Relaxed structures: La2MnNiO6

One point defect at a time was put into La2MnNiO6: O vacancy (site 1 of 3); O interstitial. The perfect cell has 40 atoms. Its lattice was held, and the atoms relaxed.

La2MnNiO6 (P21/c), spin-polarized, relaxed in HSE06:
{"group": "P2_1/c", "cell": {"a": 5.483, "b": 5.468, "c": 9.46, "beta": 125.24}, "sites": [["La", "4e", 0.2556, 0.0278, 0.7499], ["Mn", "2d", 0.5, 0, 0.5], ["Ni", "2a", 0, 0, 0], ["O", "4e", 0.1911, 0.0107, 0.26], ["O", "4e", 0.2694, 0.7131, 0.0367], ["O", "4e", 0.3262, 0.2303, 0.0375]]}

La2MnNiO6 (P21/c), spin-polarized, relaxed in PBEsol:
{"group": "P2_1/c", "cell": {"a": 5.455, "b": 5.409, "c": 9.393, "beta": 125.38}, "sites": [["La", "4e", 0.2542, 0.0236, 0.7496], ["Mn", "2d", 0.5, 0, 0.5], ["Ni", "2a", 0, 0, 0], ["O", "4e", 0.1918, 0.0063, 0.2564], ["O", "4e", 0.2669, 0.7198, 0.0345], ["O", "4e", 0.3163, 0.2304, 0.0347]]}

La2MnNiO6 (P21/c), spin-polarized, relaxed in r2SCAN:
{"group": "P2_1/c", "cell": {"a": 5.499, "b": 5.454, "c": 9.468, "beta": 125.37}, "sites": [["La", "4e", 0.254, 0.0205, 0.7497], ["Mn", "2d", 0.5, 0, 0.5], ["Ni", "2a", 0, 0, 0], ["O", "4e", 0.1928, 0.0067, 0.2579], ["O", "4e", 0.2706, 0.7204, 0.0347], ["O", "4e", 0.3161, 0.2336, 0.0348]]}

La2MnNiO6 (P21/c), spin-polarized, relaxed in r2SCAN+rVV10:
{"group": "P2_1/c", "cell": {"a": 5.488, "b": 5.428, "c": 9.435, "beta": 125.42}, "sites": [["La", "4e", 0.2535, 0.0158, 0.7497], ["Mn", "2d", 0.5, 0, 0.5], ["Ni", "2a", 0, 0, 0], ["O", "4e", 0.1933, 0.0047, 0.2575], ["O", "4e", 0.2742, 0.7252, 0.0343], ["O", "4e", 0.3108, 0.2374, 0.0342]]}

A neutral O vacancy (site 1 of 3) in La2MnNiO6 (P21/c), 40-atom cell, spin-polarized, relaxed in HSE06:
39
Lattice="5.4827 5.468 0.0016 -5.4827 5.468 -0.0016 0.0216 5.468 7.7262" pbc="T T T"
Mn 2.739 8.202 0.019
O 1.243 1.588 0.181
O 1.574 4.221 0.189
O -3.89 4.213 0.295
O 1.276 7.04 0.3
O 3.134 8.132 1.843
La 0.031 2.891 1.905
La -2.771 5.639 1.939
La 2.71 5.625 1.934
O -0.377 5.429 2.012
O -2.3 8.102 1.961
La 0.032 8.344 1.967
O -0.381 10.853 2.008
O 1.461 4.294 3.566
O -4.323 6.937 3.556
O 1.175 6.953 3.636
O 1.484 9.77 3.632
Mn 0.012 5.464 3.885
Ni -2.728 8.198 3.875
Ni 2.737 8.207 3.939
Mn 0.009 10.937 3.879
O -1.424 6.649 4.202
O -1.14 9.465 4.195
O 4.307 9.469 4.173
O -1.475 12.104 4.157
O 0.413 5.513 5.718
O 0.402 11.008 5.714
La -0.038 8.031 5.809
La -2.676 10.736 5.788
La 2.793 10.847 5.795
La -0.006 13.524 5.781
O -3.093 8.231 5.874
O 4.2 9.387 7.336
O -1.571 12.2 7.342
O -1.248 9.359 7.442
O 3.928 12.202 7.439
Mn 2.766 8.209 7.698
Ni 0.013 10.951 7.71
Ni 0.02 16.39 7.714

A neutral O vacancy (site 1 of 3) in La2MnNiO6 (P21/c), 40-atom cell, spin-polarized, relaxed in PBEsol:
39
Lattice="5.4546 5.4087 -0.0012 -5.4546 5.4087 0.0012 0.0176 5.4087 7.6579" pbc="T T T"
Mn 2.73 8.113 0.011
O 1.247 1.545 0.156
O 1.541 4.166 0.167
O -3.909 4.167 0.277
O 1.271 6.925 0.282
O 3.094 8.071 1.829
La 0.015 2.833 1.885
La -2.749 5.535 1.93
La 2.705 5.55 1.922
O -2.311 8.039 1.925
O -0.35 5.392 1.964
La 0.045 8.232 1.95
O -0.351 10.762 1.963
O 1.451 4.206 3.54
O -4.259 6.859 3.539
O 1.482 9.61 3.646
O 1.219 6.886 3.652
Ni -2.722 8.11 3.832
Mn 0.005 10.819 3.848
Mn 0.006 5.402 3.851
Ni 2.721 8.115 3.941
O -1.422 6.618 4.131
O -1.182 9.362 4.124
O 4.223 9.361 4.121
O -1.482 12.021 4.114
O 0.377 5.423 5.698
La -0.016 7.975 5.746
La -2.677 10.633 5.732
La 2.77 10.761 5.739
O 0.37 10.867 5.697
La -0.004 13.4 5.73
O -3.06 8.116 5.785
O 4.173 9.306 7.304
O -1.546 12.071 7.303
O -1.242 9.296 7.378
O 3.95 12.072 7.383
Mn 2.75 8.119 7.642
Ni 0.01 10.832 7.644
Ni 0.017 16.214 7.645

A neutral O vacancy (site 1 of 3) in La2MnNiO6 (P21/c), 40-atom cell, spin-polarized, relaxed in r2SCAN:
39
Lattice="5.4987 5.4542 -0.0002 -5.4987 5.4542 0.0002 0.0192 5.4542 7.7206" pbc="T T T"
Mn 2.75 8.181 0.017
O 1.27 1.55 0.16
O 1.547 4.188 0.168
O -3.939 4.188 0.278
O 1.298 6.983 0.285
O 3.122 8.138 1.849
La 0.019 2.841 1.904
La -2.769 5.576 1.941
La 2.727 5.574 1.936
O -2.332 8.111 1.947
O -0.356 5.436 1.992
La 0.031 8.286 1.962
O -0.358 10.851 1.991
O 1.445 4.241 3.575
O -4.292 6.9 3.572
O 1.224 6.922 3.663
O 1.47 9.694 3.656
Mn 0.009 5.45 3.882
Ni -2.74 8.178 3.867
Mn 0.007 10.909 3.878
Ni 2.741 8.184 3.961
O -1.468 12.118 4.145
O -1.414 6.673 4.172
O -1.189 9.458 4.167
O 4.268 9.459 4.151
O 0.385 5.473 5.73
O 0.38 10.96 5.729
La -0.019 8.057 5.799
O -3.086 8.192 5.85
La -2.698 10.74 5.783
La 2.794 10.86 5.79
La -0.001 13.527 5.777
O -1.267 9.372 7.445
O 4.197 9.39 7.358
O -1.548 12.184 7.361
O 3.978 12.187 7.451
Mn 2.772 8.187 7.693
Ni 0.012 10.922 7.705
Ni 0.018 16.35 7.707

A neutral O vacancy (site 1 of 3) in La2MnNiO6 (P21/c), 40-atom cell, spin-polarized, relaxed in r2SCAN+rVV10:
39
Lattice="5.4882 5.4277 0 -5.4882 5.4277 0 0.0194 5.4277 7.6888" pbc="T T T"
Mn 2.745 8.141 0.02
O 1.286 1.52 0.15
O 1.524 4.15 0.157
O -3.951 4.152 0.272
O 1.312 6.928 0.28
La 0.016 2.803 1.895
La -2.761 5.526 1.933
La 2.724 5.521 1.928
O -2.336 8.088 1.934
O 3.108 8.109 1.853
O -0.348 5.417 1.98
La 0.028 8.226 1.953
O -0.351 10.809 1.979
O 1.424 4.196 3.565
O -4.261 6.849 3.563
O 1.447 9.623 3.647
O 1.245 6.868 3.651
Mn 0.008 5.423 3.865
Ni -2.734 8.139 3.85
Mn 0.007 10.856 3.863
Ni 2.735 8.143 3.955
O -1.393 6.664 4.146
O -1.208 9.428 4.142
O 4.238 9.431 4.13
O -1.447 12.081 4.126
O 0.377 5.44 5.71
O 0.374 10.896 5.709
La -0.008 8.044 5.775
O -3.073 8.146 5.825
La -2.698 10.707 5.76
La 2.787 10.829 5.765
La 0.003 13.481 5.752
O 4.175 9.364 7.332
O -1.525 12.138 7.334
O -1.28 9.346 7.422
O 3.991 12.144 7.431
Mn 2.767 8.146 7.649
Ni 0.013 10.869 7.674
Ni 0.018 16.27 7.675

A neutral O interstitial in La2MnNiO6 (P21/c), 40-atom cell, spin-polarized, relaxed in HSE06 (doubtful: the cells may differ in a second way, such as a distortion that only some of them made, so their differences needn't come from the stated change):
41
Lattice="5.4827 5.468 0.0016 -5.4827 5.468 -0.0016 0.0216 5.468 7.7262" pbc="T T T"
Mn -2.715 2.754 0.021
Mn -2.725 8.218 0.002
Ni 5.478 5.505 0.063
O -3.875 6.718 0.11
O 1.61 6.728 0.074
O 1.297 3.903 0.244
O 1.26 9.361 0.23
La -2.57 5.572 1.846
La 0.022 2.741 1.926
La 2.687 5.499 1.911
O -2.48 8.089 1.883
La -0.029 8.122 1.887
O 3.038 8.068 1.87
O -0.111 5.577 1.999
O -0.493 11.284 2.017
O 1.145 9.938 3.026
O 1.634 4.439 3.72
O 1.15 7.074 3.802
O 2.26 9.879 3.839
Mn -0.111 11.029 3.844
O 1.088 12.497 3.777
O -0.86 3.855 3.949
Mn 0.082 5.478 3.896
Ni 2.93 8.125 3.916
Ni -2.718 8.215 3.876
O -1.117 9.437 3.96
O -1.437 6.602 4.08
O -1.505 12.054 4.331
La 0.077 8.244 5.749
O 0.387 10.752 5.665
O 0.256 5.38 5.762
La 0.075 13.676 5.824
O -2.959 8.318 5.876
O 2.555 8.319 5.908
La -2.79 10.883 5.878
La 2.846 11.011 5.902
O -1.208 7.101 7.428
O -1.214 12.498 7.532
O -1.557 9.726 7.661
O 3.935 9.705 7.683
Ni 0.069 10.921 7.673

A neutral O interstitial in La2MnNiO6 (P21/c), 40-atom cell, spin-polarized, relaxed in PBEsol (doubtful: the cells may differ in a second way, such as a distortion that only some of them made, so their differences needn't come from the stated change):
41
Lattice="5.4546 5.4087 -0.0012 -5.4546 5.4087 0.0012 0.0176 5.4087 7.6579" pbc="T T T"
Mn -2.698 2.726 0.032
Mn 2.744 2.723 0.001
O -3.906 6.663 0.114
O 1.552 6.672 0.09
Ni -0.004 10.855 0.063
O 1.308 3.916 0.209
O 1.271 9.316 0.209
La -2.555 5.511 1.82
La 0.035 2.721 1.897
La 2.666 5.444 1.914
O -2.495 8.03 1.891
La -0.041 8.042 1.856
O 3.017 8.003 1.887
O -0.095 5.493 1.957
O -0.486 11.151 1.966
O 1.132 9.828 2.98
O 1.626 4.355 3.719
O -4.348 6.962 3.742
O 1.169 7.01 3.756
Ni -2.707 8.118 3.848
O 2.25 9.758 3.819
Mn -0.115 10.907 3.807
O -0.88 3.792 3.922
Mn 0.074 5.42 3.863
Ni 2.918 8.04 3.884
O -1.126 9.306 3.929
O -1.443 6.556 4.013
O -1.528 11.925 4.254
O 0.372 10.663 5.64
O 0.229 5.343 5.739
La 0.075 8.151 5.713
O -2.93 8.2 5.806
O 2.553 8.213 5.823
La -2.785 10.761 5.835
La 0.073 13.51 5.78
La 2.836 10.898 5.865
O -1.208 6.983 7.385
O -1.23 12.31 7.48
O -1.497 9.606 7.584
O 3.97 9.581 7.609
Ni 0.067 10.805 7.608

A neutral O interstitial in La2MnNiO6 (P21/c), 40-atom cell, spin-polarized, relaxed in r2SCAN (doubtful: the cells may differ in a second way, such as a distortion that only some of them made, so their differences needn't come from the stated change):
41
Lattice="5.4987 5.4542 -0.0002 -5.4987 5.4542 0.0002 0.0192 5.4542 7.7206" pbc="T T T"
Mn 2.766 2.743 0
Mn -2.718 2.751 0.028
O -3.928 6.724 0.139
O 1.578 6.732 0.105
Ni -0.002 10.946 0.058
O 1.323 3.936 0.214
O 1.287 9.383 0.219
La -2.593 5.547 1.846
La 0.035 2.746 1.916
La 2.695 5.486 1.929
O -2.496 8.108 1.894
La -0.038 8.102 1.869
O 3.057 8.088 1.887
O -0.119 5.526 1.984
O -0.49 11.226 1.994
O 1.133 9.889 3.03
O 1.626 4.395 3.733
O -4.381 7.003 3.75
O 1.178 7.053 3.767
Mn -0.113 11 3.838
Mn 0.077 5.466 3.894
Ni 2.94 8.11 3.913
Ni -2.728 8.19 3.876
O 2.261 9.843 3.86
O -0.889 3.846 3.978
O -1.15 9.417 3.983
O -1.442 6.608 4.057
O -1.516 12.038 4.29
O 0.379 10.762 5.676
O 0.257 5.411 5.771
La 0.071 8.218 5.754
La 0.076 13.63 5.827
O -2.964 8.261 5.861
O 2.559 8.251 5.884
La -2.792 10.863 5.871
La 2.855 10.991 5.907
O -1.223 7.05 7.444
O -1.24 12.425 7.539
O -1.521 9.683 7.631
O 3.993 9.655 7.645
Ni 0.067 10.895 7.672

A neutral O interstitial in La2MnNiO6 (P21/c), 40-atom cell, spin-polarized, relaxed in r2SCAN+rVV10 (doubtful: the cells may differ in a second way, such as a distortion that only some of them made, so their differences needn't come from the stated change):
41
Lattice="5.4882 5.4277 0 -5.4882 5.4277 0 0.0194 5.4277 7.6888" pbc="T T T"
Mn -2.712 2.739 0.03
O 1.555 6.718 0.125
Ni -0.001 10.892 0.059
O 1.342 3.941 0.204
O -3.941 6.71 0.16
O 1.304 9.36 0.214
La -2.591 5.516 1.839
La 0.04 2.739 1.902
La 2.685 5.462 1.928
O -2.487 8.093 1.886
La -0.041 8.065 1.853
O 3.06 8.072 1.884
O -0.122 5.479 1.973
O -0.496 11.153 1.982
O 1.126 9.828 3.018
O 1.616 4.364 3.727
O -4.362 6.963 3.713
O 1.183 7.015 3.731
Mn -0.111 10.945 3.821
Mn 0.076 5.441 3.877
Ni -2.723 8.147 3.86
Ni 2.933 8.073 3.897
O 2.248 9.798 3.854
O -0.896 3.832 3.978
O -1.437 6.583 4.029
O -1.157 9.377 3.989
O -1.507 11.986 4.267
O 0.261 5.411 5.749
La 0.068 8.173 5.737
O 0.386 10.731 5.655
O -2.962 8.2 5.837
La -2.784 10.81 5.846
La 0.076 13.557 5.807
O 2.542 8.185 5.856
La 2.852 10.937 5.885
O -1.234 6.999 7.425
O -1.256 12.342 7.511
O -1.496 9.618 7.581
O 4.014 9.582 7.586
Ni 0.068 10.843 7.639
Mn -2.708 13.584 7.688
